Na2CoFeO4 (P-3m1)

Na2CoFeO4 was built from Na2CoNiO4 (P-3m1; itself made from NaCoO2 by substitution) by replacing Ni by Fe.

The geometry is from PBE (VASP, 520 eV cutoff) under symmetry constraints. Single-point runs followed with r2SCAN (Quantum ESPRESSO). Values from the machine-learned potential SevenNet-0 follow a separate relaxation.

Computing times, on virtual CPUs of a shared server
Method | k-points | One run
PBE (VASP) | 15×15×4 | not given
r2SCAN (Quantum ESPRESSO) | 15×15×4 | 24 min on 16 CPUs
SevenNet-0 | n/a | under 1 s on 1 CPU
One run is the wall time to compute the 8-atom cell from scratch, at fixed geometry with those k-points, plus any analysis of its bands, orbitals and charges, which differs between methods.

The density of states is a broadened average over interpolated bands, and can be 20% or more from the value at the Fermi level itself. The orbitals' densities at the program's own Fermi level add up to more than the PBE density of states. Two such values in three are over 10% too low, and some by half. PBE often misses the gap of magnetic compounds like this one. The spins were started parallel, and another order may lie lower.

The crystal is trigonal (P-3m1). Its primitive cell in extended XYZ format, in Å:
8
Lattice="2.9818 0 0 -1.4909 2.5823 0 0 0 10.721" pbc="T T T"
O 0 1.722 4.222
O 1.491 0.861 6.499
O 1.491 0.861 9.768
O 0 1.722 0.953
Na 1.491 0.861 2.614
Na 0 1.722 8.107
Co 0 0 0
Fe 0 0 5.36

Property | Method and value
Formation energy (eV/atom) | PBE gives −1.327
Spin moment per atom (μB) | PBE gives 0.61, r2SCAN gives 0.80
Volume per atom (Å³) | PBE gives 10.32, SevenNet-0 gives 10.90
Bulk modulus (GPa) | SevenNet-0 gives 94
Density of states at E_F (states/eV per atom) | PBE gives 0.36, r2SCAN gives 0.44

It has no band gap in PBE, and the states at the Fermi level are mainly Fe d, Co d and O p. In Quantum ESPRESSO, PBE gives a density of states at E_F of 0.25 states/eV per atom.

At 0 K, SevenNet-0 finds it unstable, with imaginary vibration in a supercell of 32 atoms (down to 69i cm⁻¹).